Relaxed structures: KNaF2

Films of KNaF2 with (11-20) faces were cut to different thicknesses. Each has the bulk's composition, and bare surfaces. Indices refer to the conventional cell of the ordered crystal (R-3m). The in-plane lattice was held at the bulk's, and all atoms relaxed.

The (11-20) surface of KNaF2 (R-3m), 3.5 Å film, relaxed in PBEsol (VASP):
8
Lattice="6.1469 0 0 -1.9916 5.7236 0 0 0 14.7494" pbc="T T F"
K 3.073 0 6.354
F 0.876 1.6 6.637
F 3.28 4.124 6.637
Na -0.996 2.862 6.947
Na 0 0 7.802
F 4.275 1.262 8.112
F -0.12 4.462 8.112
K 2.078 2.862 8.395

The (11-20) surface of KNaF2 (R-3m), 5.2 Å film, relaxed in PBEsol (VASP):
12
Lattice="6.1469 0 0 -1.9916 5.7236 0 0 0 16.4989" pbc="T T F"
K 3.073 0 6.367
F 0.773 1.482 6.572
F 3.382 4.242 6.572
Na -0.996 2.862 6.782
Na 0 0 8.249
F 4.204 1.376 8.249
K 2.078 2.862 8.249
F -0.049 4.347 8.249
Na -0.996 2.862 9.717
F 0.773 1.482 9.927
F 3.382 4.242 9.927
K 3.073 0 10.132

The (11-20) surface of KNaF2 (R-3m), 7.0 Å film, relaxed in PBEsol (VASP):
16
Lattice="6.1469 0 0 -1.9916 5.7236 0 0 0 18.2483" pbc="T T F"
K 3.073 0 6.3
F 0.811 1.486 6.544
F 3.344 4.238 6.544
Na -0.996 2.862 6.817
Na 0 0 8.049
F 4.247 1.36 8.151
K 2.078 2.862 8.217
F -0.092 4.364 8.151
K 3.073 0 10.032
F 0.904 1.502 10.097
F 3.251 4.222 10.097
Na -0.996 2.862 10.2
Na 0 0 11.431
F 4.34 1.376 11.705
F -0.185 4.348 11.705
K 2.078 2.862 11.948

The (11-20) surface of KNaF2 (R-3m), 8.7 Å film, relaxed in PBEsol (VASP):
20
Lattice="6.1469 0 0 -1.9916 5.7236 0 0 0 19.9978" pbc="T T F"
K 3.073 0 6.332
F 0.806 1.469 6.562
F 3.349 4.254 6.562
Na -0.996 2.862 6.795
Na 0 0 8.179
F 4.23 1.41 8.188
K 2.078 2.862 8.209
F -0.074 4.314 8.188
K 3.073 0 9.999
F 0.813 1.408 9.999
Na -0.996 2.862 9.999
F 3.343 4.316 9.999
Na 0 0 11.818
F 4.23 1.41 11.809
K 2.078 2.862 11.788
F -0.074 4.314 11.809
Na -0.996 2.862 13.203
F 0.806 1.469 13.435
F 3.349 4.254 13.435
K 3.073 0 13.666
